Relaxed structures from a DFT study of interstitial Ag in La2O3 (P-3m1)

They can include metastable forms and reference structures, such as a clean host or a free molecule. Learned potentials proposed many of the starting structures, and made any amorphous part.

A periodic cell (AgLa24O36, charge +1), relaxed in r2SCAN:
61
Lattice="7.8705 0 -6.1266 -3.9353 6.8161 -6.1266 3.9353 6.8161 6.1266" pbc="T T T"
Ag 3.936 6.819 -9.194
O 1.996 5.688 -8.262
O 5.884 5.704 -8.264
O 3.927 9.063 -8.264
La 3.94 4.413 -7.524
La 1.852 8.018 -7.523
La 6.016 8.022 -7.521
O 5.904 3.413 -6.127
O 0.003 6.815 -6.127
O 5.903 10.225 -6.127
O 3.938 6.816 -5.99
La 7.867 2.409 -4.738
La -1.849 5.615 -4.729
La 5.789 12.429 -4.732
La 3.946 2.235 -4.595
La 2.013 5.694 -4.614
La 5.871 5.714 -4.616
La 3.926 9.045 -4.615
La -0.039 9.098 -4.595
La 7.902 9.121 -4.594
O 5.923 1.117 -3.993
O 0.04 4.545 -3.963
O 3.943 4.517 -3.952
O 7.851 4.576 -3.965
O -1.996 7.947 -3.996
O 1.941 7.963 -3.954
O 5.927 7.975 -3.952
O 3.918 11.328 -3.965
O 7.878 11.39 -3.992
O -0.005 2.304 -2.178
O 3.899 2.271 -2.167
O 1.976 5.7 -2.172
O 5.884 5.681 -2.174
O 9.816 5.661 -2.179
O 0.015 9.122 -2.168
O 3.947 9.075 -2.173
O 7.892 9.06 -2.166
O 1.997 12.489 -2.177
La 1.925 1.124 -1.515
La 7.839 4.517 -1.537
La -0.011 4.588 -1.534
La 3.927 4.553 -1.503
La 5.902 7.941 -1.501
La 9.874 7.923 -1.514
La 1.98 7.96 -1.503
La 0.009 11.407 -1.515
La 3.978 11.351 -1.539
O 1.909 3.449 0.027
O 5.841 3.379 -0.035
O 7.868 6.748 0.029
O 3.936 6.817 0
O 0.004 6.89 -0.033
O 5.962 10.189 -0.033
O 2.031 10.257 0.03
La 1.966 5.696 1.499
La 5.891 5.675 1.497
La 3.949 9.08 1.498
O 3.924 4.559 2.168
O 5.898 7.936 2.169
O 1.987 7.957 2.171
O 3.934 6.815 5.987

A periodic cell (AgLa24O36, charge +3, atomic moments summing to 1.9 μB), relaxed in r2SCAN:
61
Lattice="7.8705 0 -6.1266 -3.9353 6.8161 -6.1266 3.9353 6.8161 6.1266" pbc="T T T"
Ag 3.919 6.825 -9.184
O 2.111 5.764 -8.282
O 5.753 5.788 -8.277
O 3.902 8.939 -8.291
La 3.929 4.393 -7.409
La 1.817 8.033 -7.404
La 6.013 8.054 -7.409
O 2.005 3.422 -6.157
O 5.889 3.419 -6.122
O -0.015 6.825 -6.121
O 7.828 6.919 -6.132
O 5.888 10.232 -6.122
O 3.918 6.84 -5.933
La 7.844 2.442 -4.83
La -1.849 5.616 -4.84
La 5.763 12.41 -4.835
La 1.997 5.699 -4.565
La 5.85 5.737 -4.567
La 3.9 9.046 -4.561
La 3.959 2.223 -4.541
La -0.09 9.094 -4.546
La 7.893 9.146 -4.54
O 6.021 1.045 -3.965
O -0.014 4.571 -3.955
O 7.832 4.558 -3.966
O -2.142 7.885 -3.958
O 3.924 4.495 -3.941
O 1.895 7.977 -3.936
O 5.928 8.001 -3.924
O 3.939 11.352 -3.949
O 7.874 11.526 -3.949
O -0.024 2.338 -2.18
O 3.917 2.259 -2.165
O 9.785 5.647 -2.192
O -0.036 9.112 -2.171
O 7.879 9.095 -2.151
O 2.011 12.489 -2.183
O 1.935 5.694 -2.135
O 5.877 5.677 -2.147
O 3.928 9.101 -2.138
La 1.903 1.134 -1.554
La 7.819 4.504 -1.576
La -0.057 4.609 -1.577
La 0.007 11.417 -1.558
La 3.996 11.369 -1.573
La 3.901 4.558 -1.486
La 5.887 7.944 -1.483
La 9.86 7.914 -1.549
La 1.959 7.975 -1.486
O 1.897 3.408 0.039
O 5.848 3.367 -0.022
O 7.882 6.733 0.016
O 3.92 6.824 0.005
O 1.988 10.28 0.03
La 1.954 5.705 1.492
La 5.88 5.672 1.494
La 3.936 9.09 1.493
O 3.913 4.546 2.145
O 5.902 7.955 2.143
O 1.961 7.971 2.157
O 3.922 6.812 5.945

A periodic cell (AgLa24O36, charge -1), relaxed in r2SCAN:
61
Lattice="7.8705 0 -6.1266 -3.9353 6.8161 -6.1266 3.9353 6.8161 6.1266" pbc="T T T"
O 1.959 5.672 -8.282
O 3.892 9.105 -8.295
O 5.775 5.572 -8.238
La 5.829 7.959 -7.657
La 3.895 4.482 -7.644
La 1.95 7.927 -7.604
O -0.005 6.829 -6.262
O 5.893 3.314 -6.154
O 2.071 3.376 -6.124
O 3.926 6.801 -6.137
O 7.871 6.823 -6.052
O 5.807 10.297 -6.148
O 7.784 13.581 -6.123
La 7.793 2.276 -4.655
La -2.053 5.608 -4.655
La 2.083 5.654 -4.66
La 5.926 5.714 -4.688
La 7.878 9.06 -4.689
La -0.028 9.195 -4.656
La 3.947 2.266 -4.621
La 3.968 9.159 -4.644
La 5.881 12.501 -4.623
O 0.042 4.39 -4.068
O -2.128 8.011 -4.062
O 2.09 8.074 -4.053
O 3.998 4.537 -3.986
O 7.86 4.546 -4.01
O 5.902 7.968 -4.006
O 7.824 11.321 -3.993
O 5.873 1.11 -3.918
O 3.916 11.408 -3.915
Ag 0.002 6.808 -3.153
O 0.011 2.235 -2.17
O 3.954 2.284 -2.158
O 5.939 5.721 -2.245
O 9.791 5.706 -2.246
O 7.883 9.044 -2.245
O 3.968 9.13 -2.153
O 1.951 12.518 -2.158
O 2.129 5.635 -2.1
O -0.047 9.26 -2.1
La 2.008 1.148 -1.482
La 0.027 4.478 -1.523
La 4.018 4.553 -1.511
La 7.865 4.563 -1.541
La 2.003 8.022 -1.534
La 5.917 7.955 -1.538
La 9.832 7.95 -1.539
La -0.044 11.435 -1.513
La 3.912 11.406 -1.477
O 1.98 3.411 -0.021
O 5.904 3.511 -0.008
O 7.871 6.824 -0.013
O 4.035 6.862 -0.021
O 1.949 10.249 -0.012
La 1.93 5.694 1.442
La 5.906 5.704 1.501
La 3.976 9.034 1.475
O 3.916 4.605 2.132
O 1.976 7.953 2.115
O 5.946 7.95 2.205

A periodic cell (AgLa24O36, atomic moments summing to 0.8 μB), relaxed in r2SCAN:
61
Lattice="7.8705 0 -6.1266 -3.9353 6.8161 -6.1266 3.9353 6.8161 6.1266" pbc="T T T"
Ag 3.936 6.819 -9.193
O 1.906 5.625 -8.256
O 5.985 5.656 -8.251
O 3.913 9.172 -8.25
La 3.949 4.437 -7.581
La 1.865 7.993 -7.582
La 5.993 8.024 -7.582
O 5.905 3.413 -6.126
O 0.002 6.814 -6.128
O 5.903 10.225 -6.128
O 3.94 6.816 -6.013
La 7.859 2.386 -4.676
La -1.865 5.639 -4.672
La 5.813 12.428 -4.673
La 3.903 2.259 -4.613
La 2.004 5.701 -4.644
La 5.869 5.701 -4.64
La 3.938 9.049 -4.643
La 0 9.119 -4.609
La 7.898 9.075 -4.612
O 5.823 1.165 -4.006
O 0.051 4.536 -3.975
O 3.935 4.534 -3.963
O 7.854 4.593 -3.975
O -1.905 8.01 -4.001
O 1.961 7.961 -3.966
O 5.916 7.957 -3.962
O 3.901 11.321 -3.981
O 7.892 11.28 -4.005
O 0.003 2.286 -2.167
O 3.888 2.281 -2.156
O 1.988 5.709 -2.194
O 5.871 5.687 -2.191
O 9.827 5.679 -2.169
O 7.889 9.045 -2.155
O 0.034 9.129 -2.154
O 3.949 9.058 -2.195
O 1.976 12.491 -2.166
La 1.935 1.119 -1.485
La 0.032 4.564 -1.516
La 3.925 4.557 -1.513
La 7.843 4.563 -1.519
La 5.899 7.94 -1.508
La 9.875 7.936 -1.49
La 1.984 7.957 -1.512
La 3.939 11.328 -1.527
La -0.003 11.401 -1.486
O 5.826 3.396 -0.034
O 1.925 3.465 0.028
O 3.936 6.818 -0.001
O 7.847 6.75 0.029
O 0.026 6.889 -0.033
O 2.046 10.239 0.028
O 5.946 10.172 -0.033
La 1.97 5.696 1.506
La 5.888 5.677 1.506
La 3.952 9.077 1.508
O 3.922 4.574 2.19
O 5.886 7.926 2.191
O 2 7.951 2.188
O 3.932 6.818 6.01

A periodic cell (AgLa24O36, charge +2, atomic moments summing to 0.9 μB), relaxed in r2SCAN:
61
Lattice="7.8705 0 -6.1266 -3.9353 6.8161 -6.1266 3.9353 6.8161 6.1266" pbc="T T T"
Ag 3.935 6.817 -9.191
O 5.82 5.761 -8.283
O 3.937 8.901 -8.31
O 1.976 5.67 -8.226
La 1.817 7.969 -7.459
La 6.07 8.032 -7.489
La 3.911 4.423 -7.44
O 5.903 3.411 -6.127
O 0.003 6.816 -6.127
O 5.902 10.226 -6.128
O 3.938 6.787 -5.948
La 7.897 2.396 -4.816
La -1.816 5.666 -4.795
La 5.738 12.421 -4.768
La 3.957 2.234 -4.569
La 2.028 5.686 -4.583
La 5.876 5.714 -4.588
La 3.926 9.022 -4.598
La -0.021 9.108 -4.584
La 7.91 9.161 -4.575
O 5.986 1.06 -3.973
O 0.019 4.563 -3.964
O -1.975 7.963 -4.031
O 3.905 11.317 -3.967
O 3.956 4.5 -3.932
O 7.849 4.527 -3.949
O 1.942 7.957 -3.942
O 5.957 7.982 -3.945
O 7.871 11.551 -3.946
O -0.018 2.32 -2.199
O 3.92 2.255 -2.167
O 1.968 5.692 -2.159
O 5.908 5.67 -2.154
O 9.787 5.653 -2.186
O 0.03 9.136 -2.167
O 3.955 9.064 -2.157
O 7.893 9.109 -2.181
O 1.995 12.497 -2.188
La 7.833 4.476 -1.557
La -0.024 4.587 -1.56
La 3.959 11.342 -1.552
La 1.913 1.134 -1.542
La 3.924 4.548 -1.493
La 5.917 7.939 -1.491
La 9.869 7.922 -1.543
La 1.987 7.955 -1.491
La 0.009 11.429 -1.531
O 5.885 3.352 -0.065
O 1.889 3.462 -0.003
O 3.937 6.818 -0.001
O 7.885 6.752 0.033
O -0.014 6.884 -0.036
O 5.982 10.173 -0.003
O 1.989 10.286 0.059
La 1.952 5.695 1.487
La 5.884 5.682 1.487
La 3.951 9.087 1.489
O 1.964 7.965 2.15
O 3.917 4.57 2.152
O 5.904 7.944 2.159
O 3.935 6.85 5.945

A periodic cell (AgLa24O36, atomic moments summing to 0.7 μB), relaxed in r2SCAN:
61
Lattice="7.8705 0 -6.1266 -3.9353 6.8161 -6.1266 3.9353 6.8161 6.1266" pbc="T T T"
O 1.779 5.65 -8.43
O 5.94 5.665 -8.407
O 3.973 9.085 -8.122
La 6.046 7.936 -7.754
La 1.878 7.986 -7.767
La 3.908 4.621 -7.689
O 6.187 10.028 -6.263
O 5.968 3.476 -6.173
O 3.999 6.715 -6.171
O 2.265 3.664 -6.113
O 0.124 6.969 -6.142
La 4.079 8.974 -5.212
O 3.98 11.372 -5.058
La 3.939 2.342 -4.702
La 5.911 12.578 -4.728
La 7.914 2.299 -4.633
La -2.046 5.703 -4.64
La 5.958 5.697 -4.601
La 0.13 9.04 -4.637
La 7.857 9.173 -4.644
La 2.124 5.707 -4.547
O 0.034 4.574 -4.225
O 5.935 1.192 -4.011
O -1.928 8.002 -3.985
O 5.781 8.033 -3.95
O 7.789 11.467 -3.964
O 7.878 4.531 -3.927
O 4.058 4.588 -3.89
O 2.24 7.958 -3.921
Ag 2.684 10.082 -3.001
O -0.023 2.3 -2.265
O 3.864 2.251 -2.306
O 7.888 9.175 -2.265
O 1.954 5.629 -2.183
O 0.157 8.983 -2.215
O 5.96 5.739 -2.109
O 9.868 5.689 -2.103
O 2.093 12.574 -2.14
La 1.934 1.189 -1.584
La -0.022 4.515 -1.555
La 9.811 7.997 -1.562
La 3.972 4.498 -1.485
La 7.892 4.607 -1.478
La 5.974 8.012 -1.527
La 0.066 11.31 -1.514
La 1.971 7.768 -1.332
O 3.942 9.127 -1.2
La 4.048 11.562 -1.019
O 5.654 3.214 -0.17
O 7.908 7.156 -0.156
O -0.003 6.76 -0.07
O 0.018 0.08 0.014
O 1.908 3.387 -0.037
O 3.865 6.513 0.072
O 1.717 10.386 0.142
La 3.886 9.073 1.412
La 2.013 5.607 1.55
La 5.858 5.699 1.468
O 5.856 7.972 2.025
O 1.956 7.916 2.068
O 3.94 4.5 2.216

A periodic cell (AgLa24O36, atomic moments summing to 0.7 μB), relaxed in r2SCAN:
61
Lattice="7.8705 0 -6.1266 -3.9353 6.8161 -6.1266 3.9353 6.8161 6.1266" pbc="T T T"
O 4.085 9.059 -8.361
O 2.073 5.657 -8.34
O 5.887 5.8 -7.852
La 2.019 7.927 -7.659
La 3.971 4.539 -7.594
La 5.777 8.1 -7.106
O 0.304 6.736 -6.32
O 7.61 13.425 -6.177
O 5.922 3.328 -6.063
O 3.787 6.988 -6.069
O 5.809 10.352 -6.113
La -2.063 5.517 -4.999
O -1.967 7.948 -4.928
La 0.058 9.286 -4.799
La 7.846 2.294 -4.653
La 3.965 2.311 -4.6
La 5.92 5.673 -4.637
La 1.93 5.789 -4.621
La 5.927 12.499 -4.619
La 7.974 9.082 -4.539
La 3.869 9.192 -4.524
O 5.898 7.998 -4.101
O -0.061 4.461 -4.024
O 7.852 4.546 -4.011
O 3.942 4.595 -4.012
O 5.913 1.152 -3.948
O 1.951 8.121 -3.938
O 3.924 11.439 -3.865
O 7.982 11.382 -3.915
Ag -0.581 7.023 -3.15
O 5.932 5.74 -2.251
O 9.764 5.698 -2.25
O 2.011 5.757 -2.206
O -0.211 9.135 -2.188
O 0.082 2.278 -2.054
O 3.978 2.348 -2.106
O 3.95 9.113 -2.138
O 7.889 9.087 -2.15
O 1.975 12.526 -1.967
La -0.101 11.389 -1.578
La 0.067 4.555 -1.505
La 7.859 4.569 -1.543
La 3.943 4.655 -1.549
La 9.869 7.933 -1.467
La 1.908 8.046 -1.519
La 5.909 7.98 -1.504
La 4.046 11.411 -1.493
La 2.061 1.18 -1.414
O 2.062 3.736 -0.072
O 5.953 3.511 0.032
O 7.843 6.795 0.007
O 4.024 6.87 0.012
O 1.858 10.162 -0.009
O 5.945 10.194 -0.033
O 0.172 6.966 0.119
La 1.969 5.752 1.469
La 5.947 5.752 1.535
La 4.013 9.051 1.539
O 3.978 4.626 2.167
O 2.056 8.011 2.25
O 5.972 7.974 2.238

A periodic cell (AgLa24O36, charge -1), relaxed in r2SCAN:
61
Lattice="7.8705 0 -6.1266 -3.9353 6.8161 -6.1266 3.9353 6.8161 6.1266" pbc="T T T"
O 2.013 5.644 -8.38
O 4.078 8.946 -8.401
O 5.743 5.657 -8.119
La 2.005 7.878 -7.717
La 3.87 4.48 -7.639
La 5.713 7.959 -7.126
O 0.335 6.723 -6.26
O 3.759 6.873 -6.121
O 5.499 10.414 -6.09
O 5.842 3.314 -6.02
O 7.904 6.523 -5.953
O -2.058 7.954 -5.199
La 0.03 9.255 -5.147
La 7.779 2.232 -4.708
La 7.937 9.069 -4.654
La 5.822 12.479 -4.657
La 3.907 2.297 -4.613
La -1.966 5.637 -4.599
La 5.939 5.598 -4.64
La 1.96 5.843 -4.601
La 3.875 9.233 -4.536
O 5.89 7.968 -4.205
O 5.845 1.132 -3.953
O 7.835 4.423 -3.961
O 3.9 4.561 -3.983
O 7.866 11.328 -4.038
O 0.054 4.57 -3.882
O 1.943 8.209 -3.938
O 3.82 11.46 -3.845
Ag -0.31 7.482 -3.015
O 5.915 5.739 -2.279
O 9.746 5.67 -2.257
O 2.037 5.861 -2.198
O 7.845 9.051 -2.191
O -0.013 2.311 -2.073
O 3.994 9.123 -2.145
O 1.881 12.532 -2.072
O 3.929 2.31 -2.027
La 3.915 4.674 -1.596
La 1.925 1.151 -1.48
La 7.823 4.495 -1.55
La 0.034 4.662 -1.5
La 5.918 7.948 -1.507
La 9.815 7.924 -1.529
La -0.108 11.423 -1.473
La 2.061 8.062 -1.404
La 3.951 11.429 -1.448
O -0.014 9.181 -0.945
O 2.049 3.784 -0.124
O 11.403 6.659 -0.118
O 5.947 3.525 -0.041
O 3.995 6.828 -0.041
O 7.767 6.817 -0.003
O 5.931 10.18 -0.006
O 2.307 10.392 0.142
La 1.927 5.647 1.494
La 5.851 5.717 1.553
La 3.981 9.172 1.55
O 2.023 7.974 2.118
O 3.932 4.392 2.227
O 5.909 7.962 2.19

A periodic cell (AgLa24O36, atomic moments summing to 0.7 μB), relaxed in r2SCAN:
61
Lattice="7.8705 0 -6.1266 -3.9353 6.8161 -6.1266 3.9353 6.8161 6.1266" pbc="T T T"
O 2.034 5.635 -8.402
O 4.053 8.956 -8.392
O 5.787 5.768 -8.238
La 3.915 4.498 -7.679
La 1.986 7.868 -7.728
La 5.677 7.975 -7.114
O 0.32 6.706 -6.27
O 2.011 3.394 -6.132
O 5.85 3.385 -6.078
O 3.752 6.871 -6.114
O 5.505 10.365 -6.079
O 7.886 6.527 -5.95
La 0.041 9.283 -5.152
O -1.982 7.97 -5.019
La 7.798 2.233 -4.69
La -1.977 5.614 -4.654
La 7.92 9.05 -4.681
La 5.842 12.475 -4.671
La 3.898 2.307 -4.611
La 5.938 5.605 -4.618
La 1.965 5.809 -4.621
La 3.83 9.217 -4.516
O 5.871 7.977 -4.204
O 7.877 11.305 -4.062
O 5.841 1.142 -3.976
O 3.894 4.564 -3.965
O 7.833 4.425 -3.94
O 0.033 4.586 -3.883
O 1.832 8.188 -3.885
O 3.836 11.451 -3.858
Ag -0.277 7.463 -2.997
O 5.906 5.745 -2.256
O 9.756 5.667 -2.228
O 1.99 5.859 -2.198
O 3.989 9.111 -2.152
O 7.862 9.065 -2.225
O -0.005 2.3 -2.07
O 1.898 12.529 -2.066
O 3.918 2.316 -1.998
La 3.895 4.688 -1.598
La 7.815 4.5 -1.535
La 0.022 4.63 -1.479
La 9.822 7.925 -1.523
La 5.938 7.963 -1.516
La -0.088 11.41 -1.491
La 3.971 11.419 -1.46
La 1.921 1.137 -1.446
La 2.1 8.051 -1.343
O -0.044 9.105 -1.137
O 2.019 3.763 -0.113
O 11.485 6.675 -0.109
O 5.952 3.514 -0.014
O 7.774 6.838 -0.003
O 3.988 6.855 -0.045
O 2.275 10.333 0.117
La 1.911 5.643 1.51
La 5.865 5.733 1.559
La 3.984 9.167 1.577
O 2.011 7.973 2.117
O 3.933 4.42 2.218
O 5.917 7.971 2.226

A periodic cell (AgLa48O72, charge +1), relaxed in r2SCAN:
121
Lattice="-11.8058 -6.8161 0 0 -13.6322 0 -7.8705 0 12.2532" pbc="T T T"
O -9.887 -17.009 0.017
O -3.936 -13.689 0.018
O -7.871 -13.631 0.003
O -9.786 -10.196 0.018
O -1.931 -10.197 0.014
O -7.866 -6.86 0.014
O -3.935 -6.815 0.025
O -2.008 -3.388 0.014
La -11.807 -18.044 1.401
La -9.722 -8.014 1.404
La -2.079 -1.204 1.402
La -5.921 -14.775 1.51
La -9.836 -14.746 1.51
La -7.853 -11.371 1.51
La -3.923 -11.368 1.506
La -11.801 -11.346 1.506
La -5.877 -7.954 1.51
La -1.976 -7.929 1.51
La -3.949 -4.563 1.511
La -7.883 -4.546 1.505
O -1.949 -12.508 2.131
O -11.802 -9.066 2.131
O -9.857 -5.687 2.129
O -11.809 -15.877 2.183
O -7.879 -15.904 2.162
O -9.834 -12.486 2.163
O -5.895 -12.502 2.161
O -7.844 -9.097 2.184
O -3.927 -9.095 2.167
O -5.913 -5.681 2.166
O -1.963 -5.668 2.167
O -3.956 -2.288 2.183
Ag -11.804 -6.814 3.06
O -11.8 -11.386 3.942
O -3.959 -11.35 3.941
O -7.849 -4.525 3.941
O -11.807 -18.196 3.994
O -13.776 -14.776 3.963
O -9.841 -14.777 3.958
O -5.891 -14.765 3.958
O -7.876 -11.351 3.959
O -13.753 -7.943 3.994
O -9.854 -7.938 3.993
O -5.908 -7.944 3.964
O -3.925 -4.542 3.964
La -11.808 -15.917 4.619
La -7.855 -15.882 4.616
La -13.774 -12.516 4.615
La -9.827 -12.518 4.616
La -5.925 -12.493 4.614
La -7.881 -9.077 4.62
La -3.951 -9.076 4.615
La -5.885 -5.671 4.615
La -3.921 -2.267 4.618
La -13.887 -19.249 4.72
La -11.801 -9.217 4.721
La -9.726 -5.611 4.722
O -13.823 -17.068 6.107
O -11.803 -13.648 6.133
O -7.869 -13.631 6.099
O -3.939 -13.587 6.109
O -13.723 -10.253 6.108
O -9.874 -10.249 6.111
O -5.918 -10.219 6.132
O -7.869 -6.757 6.108
O -3.935 -6.816 6.122
O -9.798 -3.426 6.111
O -5.891 -3.398 6.133
O -11.805 -6.816 6.238
La -13.784 -14.775 7.63
La -9.847 -14.78 7.631
La -15.729 -11.366 7.632
La -7.875 -11.35 7.629
La -13.74 -7.941 7.639
La -9.864 -7.928 7.639
La -5.904 -7.94 7.63
La -11.813 -4.578 7.64
La -5.892 -1.138 7.629
La -15.776 -18.164 7.668
La -11.798 -11.397 7.67
La -7.841 -4.519 7.67
O -15.754 -15.898 8.302
O -11.82 -15.926 8.27
O -13.771 -12.51 8.303
O -9.82 -12.515 8.301
O -5.926 -12.502 8.301
O -15.716 -9.088 8.268
O -11.798 -9.117 8.302
O -7.883 -9.066 8.268
O -13.801 -5.671 8.301
O -9.816 -5.659 8.303
O -5.891 -5.672 8.303
O -7.864 -2.248 8.302
O -15.766 -18.175 10.11
O -17.71 -14.753 10.076
O -13.786 -14.774 10.077
O -9.862 -14.789 10.076
O -15.728 -11.365 10.077
O -11.792 -11.381 10.111
O -7.876 -11.33 10.076
O -17.68 -7.961 10.076
O -13.749 -7.946 10.077
O -9.855 -7.932 10.078
O -11.813 -4.567 10.078
O -7.857 -4.522 10.111
La -17.741 -19.323 10.739
La -15.753 -15.899 10.749
La -11.837 -15.928 10.711
La -17.699 -12.488 10.749
La -13.771 -12.506 10.75
La -9.811 -12.519 10.739
La -15.705 -9.101 10.709
La -11.8 -9.098 10.749
La -7.876 -9.05 10.708
La -13.785 -5.678 10.748
La -9.831 -5.668 10.75
La -7.864 -2.238 10.739
O -7.872 -13.632 12.138
O -13.757 -10.227 12.246
O -7.873 -6.799 12.246
O -13.785 -3.417 12.245

A periodic cell (AgLa48O72, charge +3, atomic moments summing to 1.8 μB), relaxed in r2SCAN:
121
Lattice="-11.8058 -6.8161 0 0 -13.6322 0 -7.8705 0 12.2532" pbc="T T T"
O -9.882 -17.041 0.049
O -3.912 -13.676 0.042
O -11.802 -13.584 0.02
O -7.871 -13.632 0.012
O -9.814 -10.186 0.046
O -5.865 -10.248 0.021
O -1.944 -10.232 0.042
O -7.895 -6.835 0.039
O -5.944 -3.426 0.022
O -1.973 -3.379 0.039
O -3.937 -6.816 0.055
La -11.811 -18.01 1.32
La -9.695 -8.032 1.319
La -2.105 -1.222 1.318
La -5.923 -14.778 1.514
La -9.835 -14.746 1.514
La -7.851 -11.374 1.514
La -3.926 -11.369 1.515
La -11.8 -11.346 1.516
La -5.876 -7.951 1.515
La -1.984 -7.926 1.514
La -3.95 -4.569 1.515
La -7.89 -4.546 1.515
O -11.813 -15.894 2.198
O -7.88 -15.912 2.166
O -1.84 -12.575 2.163
O -9.841 -12.483 2.166
O -5.889 -12.5 2.165
O -7.861 -9.088 2.2
O -3.932 -9.107 2.172
O -11.8 -8.939 2.169
O -9.975 -5.754 2.167
O -5.924 -5.674 2.168
O -1.952 -5.665 2.17
O -3.937 -2.281 2.201
Ag -11.806 -6.815 3.064
O -11.8 -11.368 3.929
O -3.945 -11.359 3.927
O -7.868 -4.534 3.925
O -11.812 -18.323 3.958
O -13.771 -14.779 3.96
O -9.853 -14.782 3.956
O -5.883 -14.773 3.957
O -7.874 -11.34 3.955
O -13.637 -7.876 3.961
O -9.966 -7.872 3.964
O -5.917 -7.948 3.96
O -3.927 -4.535 3.959
La -11.812 -15.916 4.612
La -7.856 -15.878 4.61
La -13.777 -12.517 4.612
La -9.822 -12.521 4.612
La -5.931 -12.496 4.612
La -7.881 -9.077 4.611
La -3.955 -9.073 4.614
La -5.883 -5.672 4.611
La -3.917 -2.269 4.611
La -13.917 -19.23 4.807
La -11.801 -9.253 4.807
La -9.701 -5.592 4.808
O -13.799 -17.077 6.081
O -11.81 -13.677 6.107
O -7.87 -13.631 6.071
O -3.913 -13.611 6.087
O -13.731 -10.223 6.077
O -9.862 -10.215 6.084
O -5.942 -10.197 6.106
O -7.894 -6.77 6.085
O -3.936 -6.816 6.115
O -9.833 -3.435 6.087
O -5.863 -3.391 6.103
O -11.805 -6.809 6.289
La -13.786 -14.769 7.626
La -9.852 -14.784 7.615
La -15.734 -11.37 7.626
La -7.877 -11.34 7.615
La -5.897 -7.94 7.625
La -5.882 -1.141 7.613
La -15.78 -18.154 7.689
La -11.804 -11.404 7.69
La -13.739 -7.935 7.668
La -9.867 -7.927 7.67
La -11.811 -4.581 7.671
La -7.83 -4.523 7.689
O -15.752 -15.897 8.297
O -11.827 -15.924 8.271
O -13.773 -12.507 8.297
O -9.822 -12.514 8.277
O -5.928 -12.5 8.277
O -15.712 -9.095 8.269
O -11.801 -9.128 8.307
O -7.879 -9.059 8.27
O -13.813 -5.662 8.312
O -9.804 -5.653 8.313
O -5.891 -5.674 8.299
O -7.861 -2.249 8.275
O -15.771 -18.168 10.11
O -17.709 -14.756 10.084
O -13.784 -14.773 10.083
O -9.872 -14.792 10.066
O -15.729 -11.365 10.084
O -11.799 -11.386 10.108
O -7.876 -11.317 10.071
O -17.67 -7.969 10.067
O -13.75 -7.946 10.101
O -9.854 -7.93 10.102
O -11.816 -4.567 10.104
O -7.849 -4.523 10.109
La -17.744 -19.328 10.71
La -11.844 -15.925 10.691
La -9.809 -12.517 10.71
La -15.702 -9.109 10.689
La -7.873 -9.041 10.69
La -7.866 -2.234 10.708
La -15.748 -15.893 10.754
La -17.696 -12.495 10.756
La -13.779 -12.506 10.756
La -11.801 -9.104 10.762
La -13.795 -5.673 10.765
La -9.823 -5.662 10.765
O -7.872 -13.636 12.091

A periodic cell (AgLa48O72, charge -1), relaxed in r2SCAN:
121
Lattice="-11.8058 -6.8161 0 0 -13.6322 0 -7.8705 0 12.2532" pbc="T T T"
O -9.853 -17.064 0.004
O -3.968 -13.649 0.027
O -5.905 -10.191 0.031
O -4.071 -6.769 0.021
O -1.921 -10.27 0.055
O -9.509 -10.034 0.081
O -2.357 -3.299 0.084
O -11.845 -13.971 0.163
La -11.803 -18.212 1.532
La -9.893 -14.767 1.46
La -5.928 -14.705 1.49
La -11.784 -11.366 1.467
La -3.919 -11.368 1.512
La -7.848 -11.281 1.519
La -9.8 -7.976 1.526
La -5.866 -7.948 1.504
La -7.906 -4.554 1.528
La -2.048 -1.165 1.487
La -1.895 -8.043 1.565
La -4.021 -4.477 1.579
O -1.991 -5.685 2.031
O -7.876 -15.909 2.104
O -9.831 -12.45 2.087
O -11.823 -9.099 2.072
O -5.893 -12.46 2.167
O -1.962 -12.514 2.179
O -3.902 -9.118 2.159
O -9.827 -5.695 2.163
O -5.97 -5.672 2.219
O -4.05 -2.235 2.232
O -11.778 -16.001 2.269
O -7.822 -9.029 2.257
O -9.863 -14.674 3.85
O -5.941 -14.69 3.922
O -13.841 -8 3.871
O -5.803 -7.978 3.901
O -13.738 -14.759 3.97
O -11.826 -11.384 3.954
O -7.879 -11.356 3.988
O -3.924 -11.363 3.959
O -9.859 -7.99 4
O -3.917 -4.534 3.983
O -11.795 -18.218 4.075
O -7.895 -4.526 4.109
La -7.916 -15.796 4.526
La -13.787 -19.381 4.619
La -13.769 -12.498 4.596
La -9.857 -12.465 4.593
La -5.893 -12.461 4.621
La -11.878 -9.096 4.592
La -7.808 -9.057 4.649
La -3.9 -9.101 4.628
La -5.871 -5.753 4.601
La -4.004 -2.237 4.631
La -11.75 -15.89 4.652
La -9.857 -5.753 4.653
O -12.115 -7.06 6.028
O -7.575 -6.947 5.968
O -9.764 -16.635 6.054
O -15.71 -13.644 6.107
O -11.78 -13.615 6.13
O -3.972 -13.642 6.097
O -13.761 -10.235 6.117
O -5.871 -10.212 6.101
O -5.909 -3.269 6.093
O -13.78 -17.028 6.167
O -7.896 -13.677 6.158
O -9.882 -10.22 6.182
O -9.925 -5.651 7.091
La -7.831 -4.385 7.152
La -15.761 -18.152 7.633
La -13.786 -14.761 7.633
La -11.792 -11.373 7.639
La -7.885 -11.355 7.633
La -15.694 -11.315 7.623
La -13.794 -7.954 7.623
La -9.913 -8.012 7.603
La -11.867 -4.52 7.568
La -9.821 -14.763 7.659
La -5.924 -7.88 7.66
La -5.934 -1.135 7.658
O -5.825 -5.527 8.215
O -15.751 -15.889 8.298
O -11.818 -15.91 8.276
O -13.758 -12.505 8.297
O -9.829 -12.482 8.324
O -5.914 -12.487 8.282
O -15.778 -9.057 8.28
O -11.844 -9.117 8.32
O -7.904 -9.122 8.261
O -13.792 -5.658 8.28
O -7.871 -2.433 8.4
Ag -8.162 -6.269 9.197
O -11.666 -4.648 9.979
O -15.754 -18.164 10.067
O -13.791 -14.77 10.083
O -9.845 -14.768 10.115
O -17.656 -14.744 10.126
O -11.802 -11.374 10.112
O -15.693 -11.324 10.071
O -7.879 -11.346 10.072
O -17.742 -7.92 10.078
O -13.787 -7.917 10.077
O -10.005 -7.96 10.175
La -17.728 -19.28 10.746
La -15.744 -15.908 10.744
La -11.818 -15.944 10.72
La -13.768 -12.502 10.736
La -15.749 -9.045 10.746
La -7.914 -9.046 10.727
La -13.775 -5.666 10.719
La -9.825 -12.486 10.759
La -17.609 -12.442 10.783
La -11.876 -9.1 10.756
La -7.874 -2.211 10.814
La -10.002 -5.681 11.227
O -7.861 -4.468 11.275
O -15.738 -13.57 12.205
O -7.877 -13.615 12.207
O -15.735 -6.778 12.242
O -13.74 -3.466 12.204
